Relaxed structures: HfZr3SeTe7

One point defect at a time was put into HfZr3SeTe7: Te vacancy (site 2 of 7); Te vacancy (site 4 of 7); Te vacancy (site 5 of 7). The perfect cell has 24 atoms. Its lattice was held, and the atoms relaxed.

HfZr3SeTe7 (Pm), relaxed in rVV10:
{"group": "Pm", "cell": {"a": 6.898, "b": 3.992, "c": 13.411, "beta": 90.09}, "sites": [["Hf", "1a", 0.0055, 0, 0.9949], ["Se", "1a", 0.33, 0, 0.882], ["Te", "1a", 0.3334, 0, 0.3653], ["Te", "1a", 0.6661, 0, 0.6361], ["Te", "1a", 0.6689, 0, 0.1286], ["Te", "1b", 0.1631, 0.5, 0.1314], ["Te", "1b", 0.1696, 0.5, 0.6374], ["Te", "1b", 0.8343, 0.5, 0.8628], ["Te", "1b", 0.8347, 0.5, 0.3663], ["Zr", "1a", 0.0011, 0, 0.5019], ["Zr", "1b", 0.4925, 0.5, 0.9929], ["Zr", "1b", 0.5009, 0.5, 0.5004]]}

A neutral Te vacancy (site 2 of 7) in HfZr3SeTe7 (Pm), 24-atom cell, relaxed in r2SCAN+D3(BJ):
23
Lattice="-6.8408 -3.9595 -0.0088 6.8408 -3.9595 0.0088 0.0174 3.9595 13.405" pbc="T T T"
Hf -0.087 -3.96 0.031
Te 2.275 -3.96 1.735
Te -1.099 -5.992 1.762
Te -1.099 -1.927 1.762
Te -2.268 -3.96 4.932
Te -5.679 -1.981 4.927
Te 1.161 -1.979 4.936
Te -2.269 0 4.932
Zr 0.015 -3.96 6.72
Zr -3.406 -1.979 6.719
Zr 3.434 -1.98 6.728
Zr 0.011 0 6.707
Te 2.298 -3.96 8.506
Te -1.122 -1.972 8.499
Te 5.719 -1.988 8.508
Te 2.289 0 8.503
Se 4.583 0 11.39
Te 1.17 -2.025 11.763
Te 1.17 2.025 11.763
Se -2.366 0 12.091
Zr 3.64 -1.667 13.229
Hf 6.47 0 13.193
Zr 3.64 1.667 13.229

A neutral Te vacancy (site 2 of 7) in HfZr3SeTe7 (Pm), 24-atom cell, relaxed in rVV10:
23
Lattice="-6.8976 -3.9915 -0.0054 6.8976 -3.9915 0.0054 0.0108 3.9915 13.4115" pbc="T T T"
Hf -0.089 -3.992 0.003
Te -1.107 -6.042 1.78
Te 2.289 -3.992 1.758
Te -1.107 -1.942 1.78
Te -2.297 -3.992 4.902
Te -5.735 -2.002 4.906
Te 1.163 -1.99 4.911
Te -2.292 0 4.908
Zr 0.008 -3.992 6.724
Zr -3.441 -1.995 6.724
Zr 3.457 -1.997 6.729
Zr 0.005 0 6.722
Te 2.312 -3.992 8.541
Te -1.141 -1.99 8.544
Te 5.756 -2.001 8.549
Te 2.308 0 8.543
Se 4.631 0 11.504
Te 1.174 -2.022 11.683
Te 1.174 2.022 11.683
Se -2.395 0 12.02
Hf 6.625 0 13.214
Zr 3.625 -1.746 13.255
Zr 3.625 1.746 13.255

A neutral Te vacancy (site 4 of 7) in HfZr3SeTe7 (Pm), 24-atom cell, relaxed in r2SCAN+D3(BJ):
23
Lattice="-6.8408 -3.9595 -0.0088 6.8408 -3.9595 0.0088 0.0174 3.9595 13.405" pbc="T T T"
Te -1.083 -5.942 1.731
Te -4.553 -3.96 1.691
Te 2.29 -3.96 1.707
Te -1.083 -1.977 1.731
Te -2.318 -3.96 4.94
Te -2.302 0 4.905
Te -5.723 -1.995 4.95
Te 1.117 -1.964 4.959
Zr -0.024 -3.96 6.721
Zr -3.428 -1.955 6.668
Zr 3.412 -2.004 6.677
Zr -0.063 0 6.692
Te 2.281 -3.96 8.487
Te -1.194 -1.964 8.502
Te 5.647 -1.995 8.51
Te 1.179 -1.97 11.597
Te 1.179 1.97 11.597
Se -2.212 0 11.87
Se 4.629 0 11.88
Hf 0.017 -3.96 13.331
Zr -3.331 -1.981 13.32
Hf 0.002 0 13.347
Zr -3.331 1.981 13.32

A neutral Te vacancy (site 4 of 7) in HfZr3SeTe7 (Pm), 24-atom cell, relaxed in rVV10:
23
Lattice="-6.8976 -3.9915 -0.0054 6.8976 -3.9915 0.0054 0.0108 3.9915 13.4115" pbc="T T T"
Te -4.595 -3.992 1.718
Te 2.31 -3.992 1.733
Te -1.094 -5.99 1.759
Te -1.094 -1.993 1.759
Te -2.345 -3.992 4.933
Te -5.77 -2.019 4.949
Te -2.323 0 4.87
Te 1.128 -1.972 4.954
Zr 3.456 -2.047 6.682
Zr -3.441 -1.945 6.677
Zr -0.098 0 6.706
Zr -0.024 -3.992 6.751
Te 2.301 -3.992 8.534
Te -1.208 -1.982 8.555
Te 5.689 -2.01 8.56
Te 1.185 -1.981 11.561
Te 1.185 1.981 11.561
Se -2.241 0 11.83
Se 4.654 0 11.836
Hf 0.011 -3.992 13.321
Zr -3.364 -1.999 13.317
Hf -0.014 0 13.343
Zr -3.364 1.999 13.317

A neutral Te vacancy (site 5 of 7) in HfZr3SeTe7 (Pm), 24-atom cell, relaxed in r2SCAN+D3(BJ):
23
Lattice="-6.8408 -3.9595 -0.0088 6.8408 -3.9595 0.0088 0.0174 3.9595 13.405" pbc="T T T"
Te -1.124 -5.932 1.72
Te -4.572 -3.96 1.676
Te 2.259 -3.96 1.676
Te -1.124 -1.987 1.72
Te -5.683 -1.958 4.943
Te -2.29 0 4.938
Te 1.158 -2.001 4.952
Zr -3.423 -1.952 6.748
Zr 0.009 0 6.731
Zr 0.036 -3.96 6.767
Zr 3.418 -2.007 6.757
Te 2.297 -3.96 8.523
Te -1.142 -1.991 8.498
Te 5.699 -1.968 8.506
Te 2.312 0 8.487
Te 1.135 -1.982 11.588
Te 1.135 1.982 11.588
Se -2.244 0 11.836
Se 4.604 0 11.857
Zr -3.364 -1.981 13.293
Zr 3.477 -1.978 13.302
Hf -0.03 0 13.327
Hf 6.813 0 13.353

A neutral Te vacancy (site 5 of 7) in HfZr3SeTe7 (Pm), 24-atom cell, relaxed in rVV10:
23
Lattice="-6.8976 -3.9915 -0.0054 6.8976 -3.9915 0.0054 0.0108 3.9915 13.4115" pbc="T T T"
Te -4.611 -3.992 1.719
Te 2.272 -3.992 1.714
Te -1.142 -5.978 1.765
Te -1.142 -2.005 1.765
Te -5.73 -1.975 4.905
Te 1.168 -2.017 4.911
Te -2.309 0 4.897
Zr -3.466 -1.941 6.749
Zr 0.011 0 6.712
Zr 0.068 -3.992 6.768
Zr 3.431 -2.051 6.754
Te -1.154 -2.014 8.514
Te 5.744 -1.978 8.519
Te 2.343 0 8.5
Te 2.319 -3.992 8.565
Te 1.135 -1.998 11.571
Te 1.135 1.998 11.571
Se -2.279 0 11.811
Se 4.628 0 11.831
Zr -3.396 -1.997 13.305
Zr 3.502 -1.994 13.311
Hf -0.04 0 13.34
Hf 6.857 0 13.368
